Orthorhombic Sr3ZnO4 from first principles

This crystal was built from Mg3ZnO4 (Cmmm) by replacing Mg by Sr.

We optimised the atoms and lattice with plane-wave r2SCAN in VASP, keeping the symmetry. We then ran the hybrid HSE06 (VASP) on the result. For comparison we relaxed it with PBEsol (VASP).

Computing times, on virtual CPUs of a shared Intel Xeon server
Method | k-points | One run
r2SCAN (VASP) | 5×5×8 | not given
r2SCAN (GPAW) | 5×5×8 | 3.8 min on 8 CPUs
PBEsol (VASP) | 5×5×8 | not given
revTPSS (VASP) | 5×5×8 | not given
PBE0-1/3 (VASP) | 3×3×4 | not given
HSE06 (VASP) | 3×3×4 | not given
HSE06+BSE (VASP) | 5×5×7 | not given
One run is the wall time to compute the 8-atom cell from scratch, at fixed geometry with those k-points, plus any analysis of its bands, orbitals and charges, which differs between methods. The time of a method with +BSE in its name includes its semilocal bands and screening, but not the run whose gap it borrows.

A machine-learned potential finds that this structure, once disturbed, distorts and gains at least 39 meV per atom.

The crystal is orthorhombic (Cmmm). Its primitive cell in POSCAR format:
Sr3ZnO4
1.0
3.4813 -5.2359 0
3.4813 5.2359 0
0 0 3.4287
O Sr Zn
4 3 1
Direct
0.2894 0.2894 0.5
0.7106 0.7106 0.5
0.7674 0.2326 0
0.2326 0.7674 0
0 0 0
0 0.5 0.5
0.5 0 0.5
0.5 0.5 0

Sr has 6 O at 2.44 to 2.65 Å; Zn has 4 O at 2.26 Å.

At 0 K, PBEsol finds it unstable against strain.

Property | Method and value
Band gap (eV) | r2SCAN gives 2.47, HSE06 gives 3.46, PBEsol gives 1.89
Formation energy (eV/atom) | r2SCAN gives −2.490, PBEsol gives −2.330
Volume per atom (Å³) | r2SCAN gives 15.62, PBEsol gives 15.36
Harmonic-mean electron mass (m_e) | r2SCAN gives 0.331, PBEsol gives 0.294
Long-wavelength refractive index | PBEsol gives 2.11
Highest TO phonon at Γ (cm⁻¹) | PBEsol gives 487

In r2SCAN the gap is direct; the valence edge is mainly O p; the conduction edge is mainly Zn s and O s. PBE0-1/3 typically makes a semiconductor's gap 1.1 eV too wide. The hybrid PBE0-1/3 in the program VASP disagrees on the band gap, giving 4.94 eV. TASK in the program GPAW has no result, as it didn't converge within the allowed steps. Excitons were added by the Bethe-Salpeter equation (HSE06+BSE, in VASP), on r2SCAN bands moved rigidly to the gap of HSE06. The equation's k-mesh and limited bands can put its refractive index 5% off, or 10% near the absorption edge. HSE06's gap is often 1 to 3 eV too narrow in a wide-gap crystal, and about 1 eV in a thin film, which puts the excitons too low by as much, and an index up to 15% too high. In HSE06+BSE, the mean refractive index at 589 nm is 2.14.